Orthorhombic V9CrO15F5 from first principles

The starting structure is that of V2O3F (Amm2), with the V on one of its sites replaced by Cr.

VASP relaxed the atoms and the lattice in PBE+U, with PBE PAW potentials (O, F, V_pv, Cr_pv), a 520 eV cutoff, Gaussian smearing of 0.05 eV, U = 3.25 eV on V d, U = 3.7 eV on Cr d and 2×5×5 k-points along the computed cell's own vectors. r2SCAN was run once at that geometry, with no U, from the same starting spins. Its potential for Cr has the 3p shell in the core. The spins are collinear and spin–orbit coupling is left out, so no moment has an orbital part. An atom's moment is the part within a sphere round it, so the atoms' moments needn't add up to the cell's. In a test, such moments on V to Ni lay typically 0.2 to 0.4 μB from measured ordered moments. In a test, a search of spin orders like the one below ended with antiparallel spins for three in four known antiferromagnets, and with parallel ones for seven in eight ferromagnets.

Computing times, on virtual CPUs of a shared server
Method | k-points | Work | Runs | Total CPU time
PBE+U (VASP) | 2×5×5 | 1 cell of 30 atoms, relaxed | 7 | 14 h
r2SCAN (VASP) | 2×5×5 | 1 cell of 30 atoms, fixed geometry | 1 | 3.8 h
A total includes any relaxation, mostly from another method's geometry, and further runs for band edges, spin states, other properties or references, whose cells and meshes can differ.

In a metal, r2SCAN tends to overstate moments. The PBE+U formation energy is against the pure elements, each relaxed by the same method but with no U on V or Cr. It includes the fitted corrections of Wang et al. (2021) that the Materials Project uses: −0.687 eV for each O, −0.462 eV for each F, −1.700 eV for each V and −1.999 eV for each Cr. In a test on known compounds, such values lay typically 0.05 eV per atom from measured enthalpies, and over 0.18 in one case of ten. It doesn't show whether the crystal is stable against other compounds.

Property | Method and value
Net spin moment of the 30-atom cell | PBE+U gives 16.00 μB, r2SCAN gives 16.00 μB
Formation energy | PBE+U gives −2.635 eV/atom
Volume | PBE+U gives 10.98 Å³ per atom

In PBE+U the state given has parallel spins, and no gap or one of under 0.1 eV. Its spins started with sizes of 3 μB on V and 4 μB on Cr. The crystal was first relaxed from a start with parallel spins, and two other patterns of signs were then tried at that geometry. The first state is the one given. The nearest other had antiparallel spins that don't cancel, with a net moment of 3.00 μB for this cell, and lay 39 meV per atom of Cr or V above it. An order that wasn't tried may lie lower. The relaxation kept the symmetry of the atoms and their starting spins. Any distortions of under 0.02 Å were then averaged out.

The crystal is orthorhombic, Amm2 (No. 38), with a = 15.227 Å, b = 6.386 Å, c = 6.776 Å. These and the sites are of the conventional cell, and the computed one has 30 atoms.

Element | Site | Position | Spin moment in PBE+U (μB) | Spin moment in r2SCAN (μB)
O | 4c | 0.3009, 0, 0.7989 | −0.09 | −0.10
O | 4c | 0.1000, 0, 0.7976 | −0.09 | −0.11
O | 8f | 0.3967, 0.1996, 0.4919 | −0.10 | −0.10
O | 8f | 0.2001, 0.1928, 0.4986 | −0.06 | −0.08
O | 4d | 0, 0.1929, 0.4972 | −0.06 | −0.09
O | 2b | 1/2, 0, 0.1830 | −0.12 | −0.11
F | 2b | 1/2, 0, 0.7931 | 0.00 | 0.01
F | 4c | 0.3001, 0, 0.1978 | 0.00 | 0.01
F | 4c | 0.1003, 0, 0.1978 | 0.00 | 0.01
V | 4c | 0.2004, 0, 0.9896 | 1.87 | 1.77
V | 4c | 0.4017, 0, 0.0024 | 1.62 | 1.60
V | 2a | 0, 0, 0.9905 | 1.88 | 1.79
V | 4c | 0.1000, 0, 0.5328 | 1.20 | 1.31
V | 4c | 0.3001, 0, 0.5352 | 1.16 | 1.21
Cr | 2b | 1/2, 0, 0.4734 | 3.02 | 2.96